Computed properties of TaNb7N8 (P-6m2)

TaNb7N8 was built from NbN (P63/mmc) by replacing 12.5% of the Nb by Ta in an ordered pattern.

How was it computed?
The geometry is from r2SCAN (our DFT code, 500 eV cutoff) under symmetry constraints. Values from the machine-learned potential PET-OMat-S and the hybrid HSE12s (our DFT code) follow a separate relaxation.

Computing times, on virtual CPUs of a shared AMD EPYC server
Method | k-points | One run
r2SCAN (our DFT code) | 6×6×6 | 67 s on 1 CPU
r2SCAN (VASP) | 6×6×6 | not given
OFR2 (VASP) | 6×6×6 | not given
r2SCAN+D3(BJ)+SOC (our DFT code) | 6×6×6 | 93 s on 2 CPUs
HSE06 (our DFT code) | 6×6×6 | 73 s on 8 CPUs
HSE12s (our DFT code) | 6×6×6 | 62 s on 8 CPUs
PET-OMat-S | n/a | under 1 s on 1 CPU
One run is the wall time to compute the 16-atom cell from scratch, at fixed geometry with those k-points, plus any analysis of its bands, orbitals and charges, which differs between methods.

HSE12s tends to make a metal's bands too wide and its moments too large, so a GGA is often nearer to measurement. HSE12s is a refit of the screened hybrid HSE06, with more exact exchange of half the range. The density of states is a broadened average over interpolated bands, and can be 20% or more from the value at the Fermi level itself.

Where are the atoms?
data_TaNb7N8
_symmetry_space_group_name_H-M 'P-6m2'
_symmetry_Int_Tables_number 187
_cell_length_a 5.935
_cell_length_b 5.935
_cell_length_c 5.585
_cell_angle_alpha 90
_cell_angle_beta 90
_cell_angle_gamma 120
loop_
_atom_site_label
_atom_site_fract_x
_atom_site_fract_y
_atom_site_fract_z
N1 0.3362 0.1681 0.2509
N2 0.3333 0.6667 0.2493
Ta1 0.6667 0.3333 0.5
Nb1 0.1673 0.3345 0.5
Nb2 0.0002 0.5001 0
Nb3 0 0 0

What does the calculation predict?
Property | Method and value
Formation energy (eV/atom) | r2SCAN gives −1.306, PET-OMat-S gives −1.079
Volume per atom (Å³) | r2SCAN gives 10.65, PET-OMat-S gives 10.91, HSE12s gives 10.38
Bulk modulus (GPa) | PET-OMat-S gives 327
Density of states within 0.4 eV of E_F (states/eV per atom) | r2SCAN gives 0.18, HSE12s gives 0.14

It has no band gap in r2SCAN, and the states at the Fermi level are mainly Nb d. It has none in HSE06 or HSE12s either.

What is known of its stability?
At 0 K, PBEsol in our DFT code finds no imaginary vibration at the zone centre.